Y3Rh2PtIn3 (P-62m)

Y3Rh2PtIn3 was modelled from Y3Rh2PdIn3 (P-62m) by replacing Pd by Zn, then replacing Zn by Pt.

Structure relaxed by r2SCAN in the program VASP. Relaxed separately: PBEsol (VASP) and the machine-learned potential PET-OMat-S.

Computing times, on virtual CPUs of a shared Intel Xeon server
Method | k-points | One run
r2SCAN (VASP) | 5×5×8 | not given
r2SCAN (GPAW) | 5×5×8 | 9.3 min on 8 CPUs
PBEsol (VASP) | 5×5×8 | not given
TPSS (VASP) | 5×5×8 | not given
r2SCAN-L (VASP) | 5×5×8 | not given
PET-OMat-S | n/a | under 1 s on 1 CPU
PBEsol+DMFT (w2dynamics) | 8×6×6 | not given
One run is the wall time to compute the 9-atom cell from scratch, at fixed geometry with those k-points, plus any analysis of its bands, orbitals and charges, which differs between methods. DMFT's k-points and times are for primitive cells, which can have fewer atoms, and one run covers its bands and all the iterations of its loop.

The density of states is a broadened average over interpolated bands, and can be 20% or more from the value at the Fermi level itself.

data_Y3Rh2PtIn3
_symmetry_space_group_name_H-M 'P-62m'
_symmetry_Int_Tables_number 189
_cell_length_a 7.527
_cell_length_b 7.527
_cell_length_c 3.924
_cell_angle_alpha 90
_cell_angle_beta 90
_cell_angle_gamma 120
loop_
_atom_site_label
_atom_site_fract_x
_atom_site_fract_y
_atom_site_fract_z
Y1 0 0.4061 0
Rh1 0.3333 0.6667 0.5
Pt1 0 0 0
In1 0 0.7395 0.5

Property | r2SCAN | PBEsol | PET-OMat-S
Formation energy (eV/atom) | −0.929 | −0.832 | −0.822
Volume per atom (Å³) | 21.39 | 20.78 | 21.74
Bulk modulus (GPa) | n/a | n/a | 92
Density of states at E_F (states/eV per atom) | 0.58 | 0.60 | n/a

It has no band gap in r2SCAN. With 6×6×11 k-points in place of 5×5×8, r2SCAN gives a density of states at E_F of 0.63 states/eV per atom. Dynamical mean-field theory (PBEsol+DMFT in w2dynamics; U = 4.5 eV and J = 0.67 eV on Rh d) describes the paramagnet at 600 K. Such results depend on U and J. The paramagnet is a Fermi liquid. It has a mass enhancement of 1.0 and no large unscreened d moment.

At 0 K, PET-OMat-S finds no imaginary vibration in a supercell of 18 atoms.